Crystal record: BeAg2TiSe4 (I-4)

BeAg2TiSe4 was modelled from BeAg2GeSe4 (I-4) by replacing Ge by Ti.

The geometry is from r2SCAN (our DFT code, 500 eV cutoff) under symmetry constraints. Values from the hybrid HSE06 (our DFT code), PBEsol (our DFT code) and the hybrid HISS+SOC (our DFT code) follow a separate relaxation.

Computing times, on virtual CPUs of a shared AMD EPYC server
Method | k-points | One run
r2SCAN (our DFT code) | 6×6×6 | 2.1 min on 1 CPU
PBEsol (our DFT code) | 6×6×6 | 84 s on 1 CPU
r2SCAN+rVV10 (our DFT code) | 6×6×6 | 70 s on 1 CPU
SCAN+rVV10 (VASP) | 6×6×6 | not given
HSE06 (our DFT code) | 3×3×3 | 80 s on 1 CPU
HISS+SOC (our DFT code) | 3×3×3 | 6.6 min on 8 CPUs
One run is the wall time to compute the 8-atom cell from scratch, at fixed geometry with those k-points, plus any analysis of its bands, orbitals and charges, which differs between methods. Semilocal runs correct the energies, forces and stresses of HSE06 (our DFT code) and HISS+SOC (our DFT code) for a coarse k-mesh, and a single run's time leaves them out.

HISS is a doubly range-separated hybrid on PBE, with exact exchange only at middle range. The HSE06 k-mesh is coarse, which can put its gap about 0.05 eV off.

Property | Method and value
Band gap (eV) | r2SCAN gives 1.25, HSE06 gives 1.99, PBEsol gives 0.95, HISS+SOC gives 2.38
Formation energy (eV/atom) | r2SCAN gives −0.705, HSE06 gives −0.713, PBEsol gives −0.543
Volume per atom (Å³) | r2SCAN gives 23.32, HSE06 gives 23.44, PBEsol gives 22.51, HISS+SOC gives 23.29
Mean static permittivity | PBEsol gives 13.7
Bulk modulus (GPa) | PBEsol gives 65
Harmonic-mean electron mass (m_e) | r2SCAN gives 1.100, HSE06 gives 1.006, PBEsol gives 1.012, HISS+SOC gives 0.998
Harmonic-mean hole mass (m_e) | r2SCAN gives 1.18, HISS+SOC gives 1.18
Mean electronic permittivity | PBEsol gives 10.43
Shear modulus (GPa) | PBEsol gives 13

In r2SCAN the gap is indirect; the valence edge is mainly Se p and Ag d; the conduction edge is mainly Ti d.

At 0 K, r2SCAN finds no imaginary vibration at the zone centre.

The crystal is tetragonal (I-4). Its primitive cell in fractional coordinates:
a, b, c = 6.835, 6.835, 6.835 Å; α, β, γ = 129.25°, 129.25°, 74.6°
Be 0.5 0.5 0
Ti 0.75 0.25 0.5
Se 0.4178 0.8564 0.0354
Se 0.1436 0.179 0.5614
Se 0.821 0.3823 0.9646
Se 0.6177 0.5822 0.4386
Ag 0 0 0
Ag 0.25 0.75 0.5

Ti has 4 Se at 2.41 Å; Be has 4 Se at 2.24 Å; Ag has 4 Se at 2.65 to 2.67 Å.